Crystal record: Pd6AuPt (P4/mmm)

This crystal was built from Pd6AuCu (P4/mmm) by replacing Cu by Pt.

How was it computed?
We optimised the atoms and lattice with plane-wave r2SCAN, keeping the symmetry. For comparison we relaxed it with the hybrid HSE06, PBEsol and r2SCAN+SOC.

Computing times, on virtual CPUs of a shared Intel Xeon server
Method | k-points | One run
r2SCAN | 10×10×5 | 2.4 min on 1 CPU
PBEsol | 10×10×5 | 2.3 min on 1 CPU
r2SCAN+SOC | 10×10×5 | 3.5 min on 2 CPUs
HSE06 | 8×8×4 | 86 s on 8 CPUs
HISS+SOC | 8×8×4 | 8 min on 16 CPUs
PBEsol+DMFT (w2dynamics) | 10×10×6 | not given
One run is the wall time to compute the 8-atom cell from scratch, at fixed geometry with those k-points, plus any analysis of its bands, orbitals and charges, which differs between methods. DMFT's k-points and times are for primitive cells, which can have fewer atoms, and one run covers its bands and all the iterations of its loop.

HSE06 tends to make a metal's bands too wide and its moments too large, so a GGA is often nearer to measurement. The density of states is a broadened average over interpolated bands, and can be 20% or more from the value at the Fermi level itself.

What does the calculation predict?
Property | r2SCAN | HSE06 | PBEsol | r2SCAN+SOC
Formation energy (eV/atom) | −0.038 | −0.038 | −0.030 | −0.048
Volume per atom (Å³) | 15.25 | 15.25 | 14.88 | 15.24
Bulk modulus (GPa) | 191 | n/a | 211 | n/a
Density of states at E_F (states/eV per atom) | 1.76 | 1.01 | 1.82 | 1.61
Shear modulus (GPa) | 45 | n/a | 56 | n/a
Debye temperature from elasticity (K) | 244 | n/a | 269 | n/a
Highest phonon at Γ (cm⁻¹) | n/a | 216 | n/a | n/a

It has no band gap in r2SCAN, and the states at the Fermi level are mainly Pd d. It has none in HSE06 or HISS+SOC either. Dynamical mean-field theory (PBEsol+DMFT in w2dynamics; U = 5.1 eV and J = 0.7 eV on Pd d) describes the paramagnet at 600 K. Such results depend on U and J. The paramagnet is a Fermi liquid. It has a mass enhancement of 1.1 and no large unscreened d moment.

What is known of its stability?
At 0 K, the machine-learned potential PET-MAD-S 1.6 finds no imaginary vibration in a supercell of 32 atoms.

Where are the atoms?
The crystal is tetragonal (P4/mmm). Its primitive cell in JSON:
{"lattice_angstrom": [[0.0, 3.9467, 0.0], [0.0, 0.0, 3.9467], [7.8319, 0.0, 0.0]], "species": ["Pt", "Pd", "Pd", "Pd", "Pd", "Pd", "Pd", "Au"], "fractional": [[0.5, 0.5, 0.0], [0.0, 0.0, 0.0], [0.0, 0.0, 0.5], [0.0, 0.5, 0.246], [0.0, 0.5, 0.754], [0.5, 0.0, 0.246], [0.5, 0.0, 0.754], [0.5, 0.5, 0.5]]}